Relaxed structures: Hf2ZrTiN4

In Hf2ZrTiN4, every Ti atom was replaced by V, Nb or Ru. Each began in the structure of Hf2ZrTiN4, and the atoms and the lattice relaxed within its symmetry.

Hf2ZrTiN4 (P-6m2), relaxed in PBEsol (our DFT code):
{"group": "P-6m2", "cell": {"a": 3.09, "c": 10.655}, "sites": [["Hf", "2h", "1/3", "2/3", 0.2568], ["N", "2i", "2/3", "1/3", 0.1299], ["N", "2i", "2/3", "1/3", 0.3826], ["Ti", "1b", 0, 0, 0.5], ["Zr", "1a", 0, 0, 0]]}

Hf2ZrTiN4 (P-6m2), relaxed in AM05 (VASP):
{"group": "P-6m2", "cell": {"a": 3.083, "c": 10.627}, "sites": [["Hf", "2h", "1/3", "2/3", 0.2568], ["N", "2i", "2/3", "1/3", 0.1304], ["N", "2i", "2/3", "1/3", 0.3822], ["Ti", "1b", 0, 0, 0.5], ["Zr", "1a", 0, 0, 0]]}

Hf2ZrTiN4 (P-6m2), relaxed in TM (VASP):
{"group": "P-6m2", "cell": {"a": 3.102, "c": 10.71}, "sites": [["Hf", "2h", "1/3", "2/3", 0.2565], ["N", "2i", "2/3", "1/3", 0.1304], ["N", "2i", "2/3", "1/3", 0.3816], ["Ti", "1b", 0, 0, 0.5], ["Zr", "1a", 0, 0, 0]]}

Hf2ZrTiN4 (P-6m2), relaxed in r2SCAN+D3(BJ)-ATM+SOC (our DFT code):
{"group": "P-6m2", "cell": {"a": 3.1, "c": 10.714}, "sites": [["Hf", "2h", "1/3", "2/3", 0.2567], ["N", "2i", "2/3", "1/3", 0.1304], ["N", "2i", "2/3", "1/3", 0.382], ["Ti", "1b", 0, 0, 0.5], ["Zr", "1a", 0, 0, 0]]}

Hf2ZrTiN4 (P-6m2), relaxed in HSE06 (our DFT code):
{"group": "P-6m2", "cell": {"a": 3.102, "c": 10.68}, "sites": [["Hf", "2h", "1/3", "2/3", 0.2566], ["N", "2i", "2/3", "1/3", 0.1298], ["N", "2i", "2/3", "1/3", 0.3824], ["Ti", "1b", 0, 0, 0.5], ["Zr", "1a", 0, 0, 0]]}

Hf2ZrVN4 (P-6m2), relaxed in PBEsol (our DFT code):
{"group": "P-6m2", "cell": {"a": 3.049, "c": 10.704}, "sites": [["Hf", "2h", "1/3", "2/3", 0.2566], ["N", "2i", "2/3", "1/3", 0.1304], ["N", "2i", "2/3", "1/3", 0.3872], ["V", "1b", 0, 0, 0.5], ["Zr", "1a", 0, 0, 0]]}

Hf2ZrVN4 (P-6m2), relaxed in AM05 (VASP):
{"group": "P-6m2", "cell": {"a": 3.043, "c": 10.671}, "sites": [["Hf", "2h", "1/3", "2/3", 0.2568], ["N", "2i", "2/3", "1/3", 0.131], ["N", "2i", "2/3", "1/3", 0.3869], ["V", "1b", 0, 0, 0.5], ["Zr", "1a", 0, 0, 0]]}

Hf2ZrVN4 (P-6m2), relaxed in TM (VASP):
{"group": "P-6m2", "cell": {"a": 3.062, "c": 10.763}, "sites": [["Hf", "2h", "1/3", "2/3", 0.2564], ["N", "2i", "2/3", "1/3", 0.1309], ["N", "2i", "2/3", "1/3", 0.3859], ["V", "1b", 0, 0, 0.5], ["Zr", "1a", 0, 0, 0]]}

Hf2ZrVN4 (P-6m2), relaxed in r2SCAN+D3(BJ)-ATM+SOC (our DFT code):
{"group": "P-6m2", "cell": {"a": 3.061, "c": 10.761}, "sites": [["Hf", "2h", "1/3", "2/3", 0.2565], ["N", "2i", "2/3", "1/3", 0.1306], ["N", "2i", "2/3", "1/3", 0.3862], ["V", "1b", 0, 0, 0.5], ["Zr", "1a", 0, 0, 0]]}

Hf2ZrVN4 (P-6m2), relaxed in HSE06 (our DFT code):
{"group": "P-6m2", "cell": {"a": 3.061, "c": 10.729}, "sites": [["Hf", "2h", "1/3", "2/3", 0.2561], ["N", "2i", "2/3", "1/3", 0.129], ["N", "2i", "2/3", "1/3", 0.3862], ["V", "1b", 0, 0, 0.5], ["Zr", "1a", 0, 0, 0]]}

Hf2ZrNbN4 (P-6m2), relaxed in AM05 (VASP):
{"group": "P-6m2", "cell": {"a": 3.081, "c": 10.856}, "sites": [["Hf", "2h", "1/3", "2/3", 0.2496], ["N", "2i", "2/3", "1/3", 0.1283], ["N", "2i", "2/3", "1/3", 0.3796], ["Nb", "1b", 0, 0, 0.5], ["Zr", "1a", 0, 0, 0]]}

Hf2ZrNbN4 (P-6m2), relaxed in TM (VASP):
{"group": "P-6m2", "cell": {"a": 3.099, "c": 10.938}, "sites": [["Hf", "2h", "1/3", "2/3", 0.2495], ["N", "2i", "2/3", "1/3", 0.1283], ["N", "2i", "2/3", "1/3", 0.379], ["Nb", "1b", 0, 0, 0.5], ["Zr", "1a", 0, 0, 0]]}

Hf2ZrNbN4 (P-6m2), relaxed in r2SCAN+D3(BJ)-ATM+SOC (our DFT code):
{"group": "P-6m2", "cell": {"a": 3.099, "c": 10.957}, "sites": [["Hf", "2h", "1/3", "2/3", 0.2491], ["N", "2i", "2/3", "1/3", 0.1279], ["N", "2i", "2/3", "1/3", 0.379], ["Nb", "1b", 0, 0, 0.5], ["Zr", "1a", 0, 0, 0]]}

Hf2ZrRuN4 (P-6m2), unstable to distortion according to a learned potential, relaxed in PBEsol (our DFT code):
{"group": "P-6m2", "cell": {"a": 3.117, "c": 10.599}, "sites": [["Hf", "2h", "1/3", "2/3", 0.2595], ["N", "2i", "2/3", "1/3", 0.1293], ["N", "2i", "2/3", "1/3", 0.3789], ["Ru", "1b", 0, 0, 0.5], ["Zr", "1a", 0, 0, 0]]}

Hf2ZrRuN4 (P-6m2), unstable to distortion according to a learned potential, relaxed in AM05 (VASP):
{"group": "P-6m2", "cell": {"a": 3.108, "c": 10.57}, "sites": [["Hf", "2h", "1/3", "2/3", 0.2596], ["N", "2i", "2/3", "1/3", 0.1299], ["N", "2i", "2/3", "1/3", 0.3789], ["Ru", "1b", 0, 0, 0.5], ["Zr", "1a", 0, 0, 0]]}

Hf2ZrRuN4 (P-6m2), unstable to distortion according to a learned potential, relaxed in TM (VASP):
{"group": "P-6m2", "cell": {"a": 3.128, "c": 10.673}, "sites": [["Hf", "2h", "1/3", "2/3", 0.2591], ["N", "2i", "2/3", "1/3", 0.1295], ["N", "2i", "2/3", "1/3", 0.377], ["Ru", "1b", 0, 0, 0.5], ["Zr", "1a", 0, 0, 0]]}

Hf2ZrRuN4 (P-6m2), unstable to distortion according to a learned potential, relaxed in r2SCAN+D3(BJ)-ATM+SOC (our DFT code):
{"group": "P-6m2", "cell": {"a": 3.127, "c": 10.699}, "sites": [["Hf", "2h", "1/3", "2/3", 0.259], ["N", "2i", "2/3", "1/3", 0.1289], ["N", "2i", "2/3", "1/3", 0.3763], ["Ru", "1b", 0, 0, 0.5], ["Zr", "1a", 0, 0, 0]]}

Hf2ZrRuN4 (P-6m2), unstable to distortion according to a learned potential, relaxed in HSE06 (our DFT code):
{"group": "P-6m2", "cell": {"a": 3.129, "c": 10.653}, "sites": [["Hf", "2h", "1/3", "2/3", 0.2593], ["N", "2i", "2/3", "1/3", 0.1281], ["N", "2i", "2/3", "1/3", 0.3767], ["Ru", "1b", 0, 0, 0.5], ["Zr", "1a", 0, 0, 0]]}

Hf2ZrVN4 (P-6m2), held on the lattice of Hf2ZrTiN4, relaxed in r2SCAN (our DFT code):
{"group": "P-6m2", "cell": {"a": 3.108, "c": 10.739}, "sites": [["Hf", "2h", "1/3", "2/3", 0.2565], ["N", "2i", "2/3", "1/3", 0.1304], ["N", "2i", "2/3", "1/3", 0.3855], ["V", "1b", 0, 0, 0.5], ["Zr", "1a", 0, 0, 0]]}

Hf2ZrVN4 (P-6m2), held on the lattice of Hf2ZrTiN4, relaxed in PBEsol (our DFT code):
{"group": "P-6m2", "cell": {"a": 3.09, "c": 10.655}, "sites": [["Hf", "2h", "1/3", "2/3", 0.2567], ["N", "2i", "2/3", "1/3", 0.1303], ["N", "2i", "2/3", "1/3", 0.3865], ["V", "1b", 0, 0, 0.5], ["Zr", "1a", 0, 0, 0]]}

Hf2ZrVN4 (P-6m2), held on the lattice of Hf2ZrTiN4, relaxed in AM05 (VASP):
{"group": "P-6m2", "cell": {"a": 3.083, "c": 10.626}, "sites": [["Hf", "2h", "1/3", "2/3", 0.2568], ["N", "2i", "2/3", "1/3", 0.1308], ["N", "2i", "2/3", "1/3", 0.3862], ["V", "1b", 0, 0, 0.5], ["Zr", "1a", 0, 0, 0]]}

Hf2ZrVN4 (P-6m2), held on the lattice of Hf2ZrTiN4, relaxed in TM (VASP):
{"group": "P-6m2", "cell": {"a": 3.102, "c": 10.71}, "sites": [["Hf", "2h", "1/3", "2/3", 0.2564], ["N", "2i", "2/3", "1/3", 0.1307], ["N", "2i", "2/3", "1/3", 0.3853], ["V", "1b", 0, 0, 0.5], ["Zr", "1a", 0, 0, 0]]}

Hf2ZrVN4 (P-6m2), held on the lattice of Hf2ZrTiN4, relaxed in r2SCAN+D3(BJ)-ATM+SOC (our DFT code):
{"group": "P-6m2", "cell": {"a": 3.1, "c": 10.714}, "sites": [["Hf", "2h", "1/3", "2/3", 0.2566], ["N", "2i", "2/3", "1/3", 0.1305], ["N", "2i", "2/3", "1/3", 0.3855], ["V", "1b", 0, 0, 0.5], ["Zr", "1a", 0, 0, 0]]}

Hf2ZrVN4 (P-6m2), held on the lattice of Hf2ZrTiN4, relaxed in HSE06 (our DFT code):
{"group": "P-6m2", "cell": {"a": 3.102, "c": 10.68}, "sites": [["Hf", "2h", "1/3", "2/3", 0.2561], ["N", "2i", "2/3", "1/3", 0.129], ["N", "2i", "2/3", "1/3", 0.3855], ["V", "1b", 0, 0, 0.5], ["Zr", "1a", 0, 0, 0]]}
